Computed properties of Th2ZnN3 (Immm)

This crystal was built from Th2MnN3 (Immm) by replacing Mn by Zn.

We optimised the atoms and lattice with plane-wave r2SCAN in our DFT code, keeping the symmetry. For comparison we relaxed it with PBEsol (VASP), the machine-learned potential MACE-MPA-0 and LDA (our DFT code).

Computing times, on virtual CPUs of a shared Intel Xeon (Granite Rapids) server
Method | k-points | One run
r2SCAN (our DFT code) | 6×6×6 | 3.6 min on 1 CPU
r2SCAN (VASP) | 6×6×6 | not given
PBEsol (VASP) | 6×6×6 | not given
LDA (our DFT code) | 6×6×6 | 67 s on 1 CPU
TPSS (VASP) | 6×6×6 | not given
HSE06 (VASP) | 3×3×3 | not given
MACE-MPA-0 | n/a | under 1 s on 1 CPU
One run is the wall time to compute the 12-atom cell from scratch, at fixed geometry with those k-points, plus any analysis of its bands, orbitals and charges, which differs between methods.

A machine-learned potential finds that this structure, once disturbed, distorts and gains at least 32 meV per atom. The density of states is a broadened average over interpolated bands, and can be 20% or more from the value at the Fermi level itself.

The crystal is orthorhombic, Immm (No. 71), with a = 3.494 Å, b = 3.818 Å, c = 13.420 Å. Its sites are N 4i (0, 0, 0.1773), 2d (0, 1/2, 0); Zn 2a (0, 0, 0); Th 4i (0, 0, 0.3549).

Property | r2SCAN | PBEsol | MACE-MPA-0 | LDA
Formation energy (eV/atom) | −1.377 | −1.326 | −1.225 | −1.469
Volume per atom (Å³) | 14.92 | 14.57 | 14.91 | 14.26
Bulk modulus (GPa) | n/a | n/a | 143 | n/a
Density of states within 0.4 eV of E_F (states/eV per atom) | 0.22 | 0.22 | n/a | 0.22

It has no band gap in r2SCAN.

At 0 K, MACE-MPA-0 finds it unstable, with imaginary vibration at the zone centre (down to 102i cm⁻¹).